Relaxed structures: LiIrGa2

In LiIrGa2, every Ga atom was replaced by Al or In. Each began in the structure of LiIrGa2, and the atoms and the lattice relaxed within its symmetry.

LiIrGa2 (Fm-3m), relaxed in PBEsol (GPAW):
{"group": "Fm-3m", "cell": {"a": 6.033}, "sites": [["Ga", "8c", 0.25, 0.25, 0.25], ["Ir", "4a", 0, 0, 0], ["Li", "4b", 0, 0, 0.5]]}

LiIrGa2 (Fm-3m), relaxed in LDA (VASP):
{"group": "Fm-3m", "cell": {"a": 5.969}, "sites": [["Ga", "8c", 0.25, 0.25, 0.25], ["Ir", "4a", 0, 0, 0], ["Li", "4b", 0, 0, 0.5]]}

LiIrGa2 (Fm-3m), relaxed in PBE (SIESTA):
{"group": "Fm-3m", "cell": {"a": 6.121}, "sites": [["Ga", "8c", 0.25, 0.25, 0.25], ["Ir", "4a", 0, 0, 0], ["Li", "4b", 0, 0, 0.5]]}

LiIrAl2 (Fm-3m), relaxed in PBEsol (GPAW):
{"group": "Fm-3m", "cell": {"a": 6.006}, "sites": [["Al", "8c", 0.25, 0.25, 0.25], ["Ir", "4a", 0, 0, 0], ["Li", "4b", 0, 0, 0.5]]}

LiIrIn2 (Fm-3m), relaxed in LDA (VASP):
{"group": "Fm-3m", "cell": {"a": 6.397}, "sites": [["In", "8c", 0.25, 0.25, 0.25], ["Ir", "4a", 0, 0, 0], ["Li", "4b", 0, 0, 0.5]]}

LiIrIn2 (Fm-3m), relaxed in PBE (SIESTA):
{"group": "Fm-3m", "cell": {"a": 6.543}, "sites": [["In", "8c", 0.25, 0.25, 0.25], ["Ir", "4a", 0, 0, 0], ["Li", "4b", 0, 0, 0.5]]}

LiIrAl2 (Fm-3m), held on the lattice of LiIrGa2, relaxed in PBEsol (GPAW):
{"group": "Fm-3m", "cell": {"a": 6.033}, "sites": [["Al", "8c", 0.25, 0.25, 0.25], ["Ir", "4a", 0, 0, 0], ["Li", "4b", 0, 0, 0.5]]}

LiIrAl2 (Fm-3m), held on the lattice of LiIrGa2, relaxed in PBE (SIESTA):
{"group": "Fm-3m", "cell": {"a": 6.121}, "sites": [["Al", "8c", 0.25, 0.25, 0.25], ["Ir", "4a", 0, 0, 0], ["Li", "4b", 0, 0, 0.5]]}
